Ge2H4O2SSe (Pc)

Ge2H4O2SSe was modelled from C2H4O2SSe (Pc) by replacing C by Ge.

HSE06+D3: hybrid DFT (VASP), gave the structure
r2SCAN+D3(BJ): meta-GGA DFT (our DFT code), relaxed for itself

Computing times, on virtual CPUs of a shared AMD EPYC server
Method | k-points | One run
HSE06+D3 (VASP) | 3×3×2 | not given
r2SCAN+D3(BJ) (our DFT code) | 4×3×2 | 81 s on 1 CPU
MS-PBEl (VASP) | 4×3×2 | not given
r2SCAN+rVV10 (VASP) | 4×3×2 | not given
HISS (our DFT code) | 3×3×2 | 2.8 min on 1 CPU
HSE06+BSE (VASP) | 5×4×3 | not given
One run is the wall time to compute the 20-atom cell from scratch, at fixed geometry with those k-points, plus any analysis of its bands, orbitals and charges, which differs between methods. Semilocal runs correct the energies, forces and stresses of HSE06+D3 (VASP) and HISS (our DFT code) for a coarse k-mesh, and a single run's time leaves them out. The time of a method with +BSE in its name includes its semilocal bands and screening, but not the run whose gap it borrows.

An atom moved by 1.1 Å as the cell relaxed, so its bonds may not be those that it was built with. The cell's proportions changed by 23% as it relaxed. The formation energy's elemental references include the S8 molecule. HSE06+D3 (VASP): In tests on layered crystals, this functional mostly had a layer's own lattice within 1%, but put the layers 2 to 3% too far apart. The HSE06+D3 k-mesh is coarse, which can put its gap about 0.05 eV off.

The crystal is monoclinic (Pc). Its primitive cell in extended XYZ format, in Å:
20
Lattice="5.7029 0 0.6053 0 6.2835 0 -3.3687 0 7.9663" pbc="T T T"
H -1.293 3.845 3.991
H -2.977 2.439 7.974
H 4.343 2.244 2.466
H 2.659 4.04 6.449
H -1.512 5.49 8.06
H 0.172 0.793 4.077
H 1.896 0.947 2.082
H 0.212 5.337 6.066
Ge 3.701 3.257 3.391
Ge 2.017 3.027 7.374
Ge 1.622 5.844 1.552
Ge -0.062 0.439 5.535
O -0.285 6.136 1.486
O -1.969 0.147 5.47
O 1.135 4.569 8.343
O 2.819 1.715 4.36
S 4.259 5.158 1.769
S 2.574 1.126 5.752
Se 1.483 4.004 3.026
Se -0.201 2.279 7.009

Property | Method and value
Band gap (eV) | HSE06+D3 gives 3.20, r2SCAN+D3(BJ) gives 2.51
Formation energy (eV/atom) | r2SCAN+D3(BJ) gives −0.300
Volume per atom (Å³) | HSE06+D3 gives 14.91, r2SCAN+D3(BJ) gives 14.33
Harmonic-mean electron mass (m_e) | HSE06+D3 gives 0.708, r2SCAN+D3(BJ) gives 0.761

In HSE06+D3 the gap is indirect; the valence edge is mainly O p and S p. The machine-learned potential MACE-MPA-0+D3(BJ) has no result, as it relaxes the crystal to another structure. Excitons were added by the Bethe-Salpeter equation (HSE06+BSE, in VASP), on r2SCAN bands moved rigidly to the gap of HSE06+D3. In tests, such excitons' binding energies lay 10 to 90% above those of published calculations. The ions are held still. In a polar crystal their screening weakens the real binding, at times severalfold if it is well under 1 eV. The equation's k-mesh and limited bands can put its refractive index 5% off, or 10% near the absorption edge. HSE06's gap is often 1 to 3 eV too narrow in a wide-gap crystal, and about 1 eV in a thin film, which puts the excitons too low by as much, and an index up to 15% too high. In HSE06+BSE, the lowest direct exciton's binding energy is 0.64 eV and the mean refractive index at 589 nm is 2.27. The binding energy counts from the smallest direct gap, and that exciton is dark or weak.